HfSi5CGe5 (P3m1)

HfSi5CGe5 was built from SnSi5CGe5 (P3m1; itself made from SiGe by substitution) by replacing Sn by Ta, then replacing Ta by Hf.

How was it computed?
VASP relaxed the cell in r2SCAN, with PBE PAW potentials (C, Si, Ge_d, Hf_pv), a 520 eV cutoff, Gaussian smearing of 0.1 eV. That geometry also served for the hybrid HSE06 (VASP). A copy was also relaxed with PBEsol (GPAW).

Computing times, on virtual CPUs of a shared Intel Xeon server
Method | k-points | One run
r2SCAN (VASP) | 10×10×2 | not given
r2SCAN (GPAW) | 10×10×2 | 9.4 min on 8 CPUs
PBEsol (GPAW) | 10×10×2 | 2.9 min on 2 CPUs
rSCAN (GPAW) | 10×10×2 | 11 min on 2 CPUs
HSE06 (VASP) | 10×10×2 | not given
One run is the wall time to compute the 12-atom cell from scratch, at fixed geometry with those k-points, plus any analysis of its bands, orbitals and charges, which differs between methods. HSE06 (VASP) takes its exact exchange from every second k-point along each axis.

A machine-learned potential finds that this structure, once disturbed, distorts and gains at least 92 meV per atom. The formation energy's elemental references include diamond-cubic C. HSE06 tends to make a metal's bands too wide and its moments too large, so a GGA is often nearer to measurement. The density of states is a broadened average over interpolated bands, and can be 20% or more from the value at the Fermi level itself.

Where are the atoms?
The crystal is trigonal (P3m1). Its primitive cell in POSCAR format:
HfSi5CGe5
1.0
3.8109 0 0
-1.9055 3.3004 0
0 0 19.4604
C Si Ge Hf
1 5 5 1
Direct
0.3333 0.6667 0.5492
0 0 0.9816
0.6667 0.3333 0.3565
0 0 0.5218
0.3333 0.6667 0.6468
0.6667 0.3333 0.8145
0.3333 0.6667 0.0277
0.6667 0.3333 0.2346
0 0 0.3989
0.6667 0.3333 0.6921
0 0 0.8588
0.3333 0.6667 0.1673

What does the calculation predict?
Method | Formation energy (eV/atom) | Volume per atom (Å³) | Density of states within 0.4 eV of E_F (states/eV per atom)
r2SCAN | 0.303 | 20.40 | 0.24
HSE06 | n/a | n/a | 0.17
PBEsol | 0.329 | 20.35 | 0.38

It has no band gap in r2SCAN. It has none in HSE06 either. The tight-binding model GFN1-xTB has no result, as it failed a test of convergence.

What is known of its stability?
At 0 K, the machine-learned potential PET-OMat-S finds it unstable, with imaginary vibration at the zone centre (down to 26i cm⁻¹). In r2SCAN it is unstable against its elements.